Relaxed structures: Al8C3N4

In Al8C3N4, one C atom in 9 (6-fold site) was replaced by B, Si or P. All runs used one cell of 45 atoms, in which the atoms and the lattice relaxed.

B substituting for C (6-fold site) in Al8C3N4 (R-3m), 1 in 9, relaxed in r2SCAN:
{"group": "C2/m", "cell": {"a": 5.591, "b": 9.684, "c": 18.478, "beta": 95.79}, "sites": [["Al", "4i", 0.0619, 0, 0.1858], ["Al", "4i", 0.1502, 0, 0.4502], ["Al", "4i", 0.1827, 0.5, 0.0524], ["Al", "4i", 0.2252, 0, 0.6773], ["Al", "8j", 0.0625, 0.3333, 0.1876], ["Al", "8j", 0.1499, 0.3333, 0.4499], ["Al", "8j", 0.1848, 0.1674, 0.0524], ["Al", "8j", 0.2261, 0.3336, 0.6773], ["B", "2a", 0, 0, 0], ["C", "4g", 0, "1/3", 0], ["C", "4i", 0.1898, 0, 0.5702], ["C", "8j", 0.1902, 0.3335, 0.5701], ["N", "4i", 0.0957, 0, 0.2871], ["N", "4i", 0.214, 0.5, 0.1534], ["N", "8j", 0.0961, "1/3", 0.2884], ["N", "8j", 0.2197, 0.1686, 0.1534]]}

B substituting for C (6-fold site) in Al8C3N4 (R-3m), 1 in 9, relaxed in PBEsol:
{"group": "C2/m", "cell": {"a": 5.599, "b": 9.697, "c": 18.498, "beta": 95.79}, "sites": [["Al", "4i", 0.0619, 0, 0.1857], ["Al", "4i", 0.1502, 0, 0.4502], ["Al", "4i", 0.1823, 0.5, 0.0526], ["Al", "4i", 0.2251, 0, 0.6772], ["Al", "8j", 0.0626, 0.3333, 0.1878], ["Al", "8j", 0.1499, 0.3333, 0.4498], ["Al", "8j", 0.1852, 0.1676, 0.0526], ["Al", "8j", 0.2261, 0.3337, 0.6772], ["B", "2a", 0, 0, 0], ["C", "4g", 0, 0.3333, 0], ["C", "4i", 0.1898, 0, 0.5701], ["C", "8j", 0.1902, 0.3335, 0.5701], ["N", "4i", 0.0958, 0, 0.2872], ["N", "4i", 0.214, 0.5, 0.1537], ["N", "8j", 0.0962, 0.3333, 0.2887], ["N", "8j", 0.2199, 0.1686, 0.1537]]}

B substituting for C (6-fold site) in Al8C3N4 (R-3m), 1 in 9, relaxed in HSE06:
{"group": "C2/m", "cell": {"a": 5.586, "b": 9.676, "c": 18.454, "beta": 95.79}, "sites": [["Al", "4i", 0.0619, 0, 0.1858], ["Al", "4i", 0.1502, 0, 0.4503], ["Al", "4i", 0.1824, 0.5, 0.0526], ["Al", "4i", 0.2252, 0, 0.6774], ["Al", "8j", 0.0626, 0.3333, 0.1877], ["Al", "8j", 0.1499, 0.3333, 0.4499], ["Al", "8j", 0.1851, 0.1675, 0.0526], ["Al", "8j", 0.2261, 0.3336, 0.6774], ["B", "2a", 0, 0, 0], ["C", "4g", 0, 0.3333, 0], ["C", "4i", 0.1898, 0, 0.5702], ["C", "8j", 0.1902, 0.3335, 0.5701], ["N", "4i", 0.0957, 0, 0.2871], ["N", "4i", 0.2139, 0.5, 0.1535], ["N", "8j", 0.0961, "1/3", 0.2884], ["N", "8j", 0.2198, 0.1686, 0.1535]]}

B substituting for C (6-fold site) in Al8C3N4 (R-3m), 1 in 9, relaxed in HISS:
{"group": "C2/m", "cell": {"a": 5.561, "b": 9.633, "c": 18.365, "beta": 95.79}, "sites": [["Al", "4i", 0.062, 0, 0.1859], ["Al", "4i", 0.1502, 0, 0.4504], ["Al", "4i", 0.1825, 0.5, 0.0525], ["Al", "4i", 0.2252, 0, 0.6772], ["Al", "8j", 0.0626, 0.3333, 0.1878], ["Al", "8j", 0.15, 0.3333, 0.45], ["Al", "8j", 0.185, 0.1675, 0.0525], ["Al", "8j", 0.226, 0.3336, 0.6772], ["B", "2a", 0, 0, 0], ["C", "4g", 0, 0.3333, 0], ["C", "4i", 0.1898, 0, 0.5701], ["C", "8j", 0.1901, 0.3335, 0.57], ["N", "4i", 0.0957, 0, 0.2871], ["N", "4i", 0.2139, 0.5, 0.1534], ["N", "8j", 0.0961, "1/3", 0.2884], ["N", "8j", 0.2198, 0.1686, 0.1534]]}

Si substituting for C (6-fold site) in Al8C3N4 (R-3m), 1 in 9, relaxed in r2SCAN:
{"group": "C2/m", "cell": {"a": 5.642, "b": 9.773, "c": 18.658, "beta": 95.79}, "sites": [["Al", "4i", 0.0627, 0, 0.188], ["Al", "4i", 0.1498, 0.5, 0.0574], ["Al", "4i", 0.1506, 0, 0.4513], ["Al", "4i", 0.2232, 0, 0.6737], ["Al", "8j", 0.0643, 0.3333, 0.193], ["Al", "8j", 0.1501, 0.3333, 0.4505], ["Al", "8j", 0.2038, 0.1847, 0.0574], ["Al", "8j", 0.2252, 0.334, 0.6737], ["C", "4g", 0, 0.3333, 0], ["C", "4i", 0.189, 0, 0.569], ["C", "8j", 0.1899, 0.3336, 0.5689], ["N", "4i", 0.096, 0, 0.2878], ["N", "4i", 0.2093, 0.5, 0.1564], ["N", "8j", 0.0971, 0.3333, 0.2914], ["N", "8j", 0.2236, 0.1714, 0.1564], ["Si", "2a", 0, 0, 0]]}

Si substituting for C (6-fold site) in Al8C3N4 (R-3m), 1 in 9, relaxed in PBEsol:
{"group": "C2/m", "cell": {"a": 5.646, "b": 9.779, "c": 18.685, "beta": 95.78}, "sites": [["Al", "4i", 0.0625, 0, 0.1876], ["Al", "4i", 0.1484, 0.5, 0.0578], ["Al", "4i", 0.1506, 0, 0.4512], ["Al", "4i", 0.2229, 0, 0.6739], ["Al", "8j", 0.0644, 0.3333, 0.1932], ["Al", "8j", 0.15, 0.3333, 0.4503], ["Al", "8j", 0.2047, 0.1854, 0.0578], ["Al", "8j", 0.2255, 0.3342, 0.6739], ["C", "4g", 0, 0.3333, 0], ["C", "4i", 0.1889, 0, 0.5689], ["C", "8j", 0.1899, 0.3337, 0.5688], ["N", "4i", 0.096, 0, 0.2881], ["N", "4i", 0.2096, 0.5, 0.1573], ["N", "8j", 0.0973, 0.3333, 0.292], ["N", "8j", 0.2238, 0.1714, 0.1573], ["Si", "2a", 0, 0, 0]]}

Si substituting for C (6-fold site) in Al8C3N4 (R-3m), 1 in 9, relaxed in HSE06:
{"group": "C2/m", "cell": {"a": 5.637, "b": 9.763, "c": 18.644, "beta": 95.78}, "sites": [["Al", "4i", 0.0627, 0, 0.1881], ["Al", "4i", 0.1488, 0.5, 0.0577], ["Al", "4i", 0.1506, 0, 0.4513], ["Al", "4i", 0.223, 0, 0.6735], ["Al", "8j", 0.0644, 0.3333, 0.1933], ["Al", "8j", 0.1501, 0.3333, 0.4505], ["Al", "8j", 0.2044, 0.1852, 0.0577], ["Al", "8j", 0.2252, 0.3341, 0.6734], ["C", "4g", 0, 0.3333, 0], ["C", "4i", 0.189, 0, 0.569], ["C", "8j", 0.1899, 0.3336, 0.5689], ["N", "4i", 0.0959, 0, 0.2877], ["N", "4i", 0.2092, 0.5, 0.1564], ["N", "8j", 0.0971, 0.3333, 0.2914], ["N", "8j", 0.2236, 0.1715, 0.1564], ["Si", "2a", 0, 0, 0]]}

Si substituting for C (6-fold site) in Al8C3N4 (R-3m), 1 in 9, relaxed in HISS:
{"group": "C2/m", "cell": {"a": 5.612, "b": 9.721, "c": 18.561, "beta": 95.78}, "sites": [["Al", "4i", 0.0628, 0, 0.1885], ["Al", "4i", 0.149, 0.5, 0.0576], ["Al", "4i", 0.1506, 0, 0.4514], ["Al", "4i", 0.223, 0, 0.6731], ["Al", "8j", 0.0645, 0.3333, 0.1934], ["Al", "8j", 0.1502, 0.3333, 0.4507], ["Al", "8j", 0.2043, 0.1851, 0.0576], ["Al", "8j", 0.225, 0.334, 0.6731], ["C", "4g", 0, 0.3333, 0], ["C", "4i", 0.189, 0, 0.5689], ["C", "8j", 0.1899, 0.3336, 0.5688], ["N", "4i", 0.0959, 0, 0.2877], ["N", "4i", 0.209, 0.5, 0.156], ["N", "8j", 0.0971, 0.3333, 0.2912], ["N", "8j", 0.2235, 0.1715, 0.156], ["Si", "2a", 0, 0, 0]]}

P substituting for C (6-fold site) in Al8C3N4 (R-3m), 1 in 9, relaxed in r2SCAN:
{"group": "C2/m", "cell": {"a": 5.611, "b": 9.719, "c": 18.764, "beta": 95.72}, "sites": [["Al", "4i", 0.0633, 0, 0.19], ["Al", "4i", 0.1499, 0.5, 0.0589], ["Al", "4i", 0.1506, 0, 0.4513], ["Al", "4i", 0.2232, 0, 0.6729], ["Al", "8j", 0.0646, 0.3333, 0.1939], ["Al", "8j", 0.1502, 0.3333, 0.4507], ["Al", "8j", 0.2045, 0.1848, 0.0589], ["Al", "8j", 0.2249, 0.3339, 0.6729], ["C", "4g", 0, 0.3333, 0], ["C", "4i", 0.1892, 0, 0.5689], ["C", "8j", 0.1898, 0.3336, 0.5688], ["N", "4i", 0.0964, 0, 0.289], ["N", "4i", 0.2125, 0.5, 0.1574], ["N", "8j", 0.0972, 0.3333, 0.2917], ["N", "8j", 0.2224, 0.17, 0.1574], ["P", "2a", 0, 0, 0]]}

P substituting for C (6-fold site) in Al8C3N4 (R-3m), 1 in 9, relaxed in PBEsol:
{"group": "C2/m", "cell": {"a": 5.615, "b": 9.726, "c": 18.797, "beta": 95.71}, "sites": [["Al", "4i", 0.0633, 0, 0.1899], ["Al", "4i", 0.1491, 0.5, 0.0594], ["Al", "4i", 0.1506, 0, 0.4513], ["Al", "4i", 0.223, 0, 0.6731], ["Al", "8j", 0.0647, 0.3333, 0.1942], ["Al", "8j", 0.1501, 0.3333, 0.4506], ["Al", "8j", 0.2051, 0.1854, 0.0594], ["Al", "8j", 0.225, 0.334, 0.673], ["C", "4g", 0, 0.3333, 0], ["C", "4i", 0.1891, 0, 0.5688], ["C", "8j", 0.1898, 0.3336, 0.5687], ["N", "4i", 0.0965, 0, 0.2893], ["N", "4i", 0.2128, 0.5, 0.1582], ["N", "8j", 0.0974, 0.3333, 0.2923], ["N", "8j", 0.2227, 0.17, 0.1582], ["P", "2a", 0, 0, 0]]}

P substituting for C (6-fold site) in Al8C3N4 (R-3m), 1 in 9, relaxed in HSE06:
{"group": "C2/m", "cell": {"a": 5.606, "b": 9.71, "c": 18.749, "beta": 95.72}, "sites": [["Al", "4i", 0.0634, 0, 0.1902], ["Al", "4i", 0.149, 0.5, 0.0592], ["Al", "4i", 0.1506, 0, 0.4514], ["Al", "4i", 0.223, 0, 0.6726], ["Al", "8j", 0.0647, 0.3333, 0.1942], ["Al", "8j", 0.1502, 0.3333, 0.4507], ["Al", "8j", 0.2051, 0.1854, 0.0592], ["Al", "8j", 0.2248, 0.3339, 0.6726], ["C", "4g", 0, 0.3333, 0], ["C", "4i", 0.1891, 0, 0.5689], ["C", "8j", 0.1898, 0.3336, 0.5688], ["N", "4i", 0.0963, 0, 0.2889], ["N", "4i", 0.2124, 0.5, 0.1572], ["N", "8j", 0.0972, 0.3333, 0.2917], ["N", "8j", 0.2224, 0.17, 0.1572], ["P", "2a", 0, 0, 0]]}

P substituting for C (6-fold site) in Al8C3N4 (R-3m), 1 in 9, relaxed in HISS:
{"group": "C2/m", "cell": {"a": 5.584, "b": 9.672, "c": 18.65, "beta": 95.73}, "sites": [["Al", "4i", 0.0635, 0, 0.1903], ["Al", "4i", 0.1489, 0.5, 0.0589], ["Al", "4i", 0.1506, 0, 0.4515], ["Al", "4i", 0.223, 0, 0.6722], ["Al", "8j", 0.0647, 0.3333, 0.1942], ["Al", "8j", 0.1503, 0.3333, 0.4509], ["Al", "8j", 0.205, 0.1854, 0.0589], ["Al", "8j", 0.2246, 0.3339, 0.6722], ["C", "4g", 0, 0.3333, 0], ["C", "4i", 0.1891, 0, 0.5688], ["C", "8j", 0.1898, 0.3336, 0.5688], ["N", "4i", 0.0962, 0, 0.2886], ["N", "4i", 0.2122, 0.5, 0.1565], ["N", "8j", 0.0971, 0.3333, 0.2914], ["N", "8j", 0.2221, 0.17, 0.1565], ["P", "2a", 0, 0, 0]]}
